Relaxed structures: CdTe

In CdTe, one Te atom in 12 was replaced by Cl, Se or Bi. All runs used one cell of 24 atoms, in which the atoms and the lattice relaxed.

Cl substituting for Te in CdTe (P3121), 1 in 12, relaxed in PBEsol (our DFT code):
24
Lattice="9.0539 0 0 -4.527 7.7371 -0.0008 0 -0.001 10.3601" pbc="T T T"
Cd 5.741 1.94 0.048
Cd 3.328 5.828 0.049
Te -1.06 1.91 1.739
Te 3.425 1.869 1.678
Te 1.066 5.816 1.736
Te -3.417 5.851 1.677
Cd 4.512 3.867 3.394
Cd 2.246 0 3.453
Cd 6.777 0 3.453
Cd -0.015 3.87 3.512
Te 1.11 1.885 5.229
Te 5.592 1.921 5.17
Te 3.467 5.827 5.167
Te -1.102 5.867 5.228
Cd 7.855 1.909 6.857
Cd 3.322 2.021 6.932
Cd -3.309 5.676 6.924
Cd 1.214 5.796 6.858
Cl 2.268 -0.001 8.633
Te 6.779 -0.001 8.633
Te -0.009 3.867 8.555
Te 4.518 3.868 8.711
Cd 1.218 2.06 10.342
Cd -1.205 5.714 10.334

Cl substituting for Te in CdTe (P3121), 1 in 12, relaxed in r2SCAN (VASP):
24
Lattice="9.1362 0 0 -4.5681 7.8154 -0.0025 0 -0.0033 10.5534" pbc="T T T"
Cd 5.778 1.958 0.031
Cd 1.204 2.08 0.01
Cd 3.374 5.889 0.037
Te 3.448 1.885 1.704
Te -3.438 5.909 1.705
Te -1.098 1.947 1.778
Te 1.102 5.859 1.773
Cd 4.552 3.903 3.449
Cd 2.264 -0.001 3.518
Cd 6.84 -0.001 3.518
Cd -0.016 3.91 3.584
Te 1.13 1.904 5.328
Te 5.67 1.954 5.26
Te -1.12 5.928 5.329
Te 3.47 5.866 5.255
Cd 7.942 1.924 6.996
Cd 3.377 2.028 7.038
Cd 5.772 5.733 7.024
Cd 1.21 5.855 7.002
Te -0.01 3.904 8.736
Cl 2.288 -0.003 8.795
Te 6.848 -0.003 8.795
Te 4.558 3.906 8.85
Cd -1.191 5.782 10.548

Se substituting for Te in CdTe (P3121), 1 in 12, relaxed in PBEsol (our DFT code):
24
Lattice="9.0219 0 0 -4.5109 7.7554 -0.0006 0 -0.0007 10.234" pbc="T T T"
Cd 5.676 1.971 0.027
Cd 3.356 5.804 0.025
Te -1.074 1.906 1.695
Te 3.374 1.928 1.675
Te -3.369 5.818 1.674
Te 1.079 5.839 1.695
Cd 2.245 0 3.411
Cd 6.756 0 3.411
Cd -0.011 3.877 3.417
Cd 4.5 3.878 3.405
Te 1.142 1.937 5.148
Te 5.59 1.916 5.127
Te -1.137 5.827 5.148
Te 3.437 5.849 5.127
Cd 7.866 1.951 6.797
Cd 1.165 5.784 6.795
Cd 3.364 1.834 6.911
Cd -3.353 5.904 6.912
Se 2.253 -0.001 8.528
Te 6.76 -0.001 8.528
Te -0.005 3.877 8.526
Te 4.506 3.877 8.531
Cd 1.158 1.851 10.144
Cd -1.147 5.921 10.145

Se substituting for Te in CdTe (P3121), 1 in 12, relaxed in r2SCAN (VASP):
24
Lattice="9.097 0 0 -4.5485 7.8249 -0.0001 0 -0.0001 10.4331" pbc="T T T"
Cd 5.72 1.985 0.024
Cd 3.385 5.854 0.024
Te -1.089 1.928 1.729
Te 3.402 1.945 1.708
Te -3.398 5.873 1.708
Te 1.092 5.89 1.729
Cd 2.267 0 3.478
Cd 6.815 0 3.478
Cd -0.008 3.913 3.482
Cd 4.54 3.912 3.473
Te 5.641 1.935 5.226
Te 1.151 1.952 5.247
Te -1.146 5.88 5.248
Te 3.46 5.897 5.226
Cd 7.933 1.971 6.932
Cd 1.172 5.84 6.932
Cd 3.391 1.852 7.042
Cd -3.383 5.959 7.043
Se 2.272 0 8.694
Te 6.818 0 8.694
Te -0.004 3.912 8.694
Te 4.544 3.912 8.695
Cd 1.166 1.866 10.345
Cd -1.158 5.973 10.346

Bi substituting for Te in CdTe (P3121), 1 in 12, relaxed in PBEsol (our DFT code):
24
Lattice="9.0964 0 0 -4.5482 7.8996 0.0031 0 0.0039 10.175" pbc="T T T"
Te 3.388 1.958 1.684
Te 7.931 2.002 1.723
Te -3.377 5.926 1.684
Te 1.175 5.889 1.724
Cd 4.533 3.951 3.343
Cd 2.25 0.001 3.392
Cd 6.808 0.001 3.392
Cd -0.016 3.952 3.443
Te 1.171 1.977 5.102
Te 5.723 2.013 5.062
Te -1.16 5.944 5.103
Te 3.382 5.9 5.064
Cd 3.51 1.887 6.797
Cd -1.103 1.96 6.79
Cd 1.125 5.912 6.792
Cd 5.616 5.954 6.79
Bi 2.239 0.003 8.479
Te 6.813 0.003 8.479
Te 4.533 3.95 8.48
Te -0.015 3.957 8.481
Cd 1.067 1.952 10.171
Cd 5.673 1.994 10.17
Cd 3.445 5.946 10.172
Cd -1.038 6.019 10.164
